Crystal record: NbSn2S3Te2Se (Cm)

This crystal was derived from NbW2S3Te3 (Cm; itself made from WS2 by substitution) by replacing 33.3% of the Te by Se in an ordered pattern, then replacing W by Sn.

Method
r2SCAN+D3(BJ): meta-GGA DFT (our DFT code), gave the structure
HSE06+D3(BJ): hybrid DFT (our DFT code), at the r2SCAN+D3(BJ) geometry
rVV10: plane-wave DFT (our DFT code), relaxed for itself

Computing times, on virtual CPUs of a shared AMD EPYC server
Method | k-points | One run
r2SCAN+D3(BJ) (our DFT code) | 10×10×10 | 3.6 min on 4 CPUs
r2SCAN+D3(BJ) (GPAW) | 10×10×10 | not given
rVV10 (our DFT code) | 10×10×10 | 2.9 min on 4 CPUs
OFR2 (VASP) | 10×10×10 | not given
r2SCAN+rVV10+SOC (our DFT code) | 10×10×10 | 2.4 min on 12 CPUs
HSE06+D3(BJ) (our DFT code) | 10×10×10 | 2.8 min on 16 CPUs
One run is the wall time to compute the 9-atom cell from scratch, at fixed geometry with those k-points, plus any analysis of its bands, orbitals and charges, which differs between methods.

The cell's proportions changed by 26% as it relaxed. The formation energy's elemental references include the S8 molecule. HSE06+D3(BJ) tends to make a metal's bands too wide and its moments too large, so a GGA is often nearer to measurement. The density of states is a broadened average over interpolated bands, and can be 20% or more from the value at the Fermi level itself.

Properties
Property | Method and value
Formation energy (eV/atom) | r2SCAN+D3(BJ) gives −0.385, rVV10 gives −0.339
Volume per atom (Å³) | r2SCAN+D3(BJ) gives 27.14, rVV10 gives 27.99
Density of states at E_F (states/eV per atom) | r2SCAN+D3(BJ) gives 0.33, HSE06+D3(BJ) gives 0.26, rVV10 gives 0.32

It has no band gap in r2SCAN+D3(BJ). It has none in HSE06+D3(BJ) either.

Structure
The crystal is monoclinic (Cm). Its primitive cell in POSCAR format:
NbSn2S3Te2Se
1.0
-3.5766 0 0
1.7883 -3.1753 6.0348
1.7883 7.5442 7.1683
S Nb Se Te Sn
3 1 1 2 2
Direct
0.8787 0.202 0.5555
0.6469 0.7021 0.5918
0.5875 0.2967 0.8784
0.0419 0.0928 0.9911
0.22 0.2674 0.1726
0.9772 0.7356 0.2187
0.3601 0.7915 0.9287
0.6708 0.9962 0.3455
0.2916 0.9341 0.6491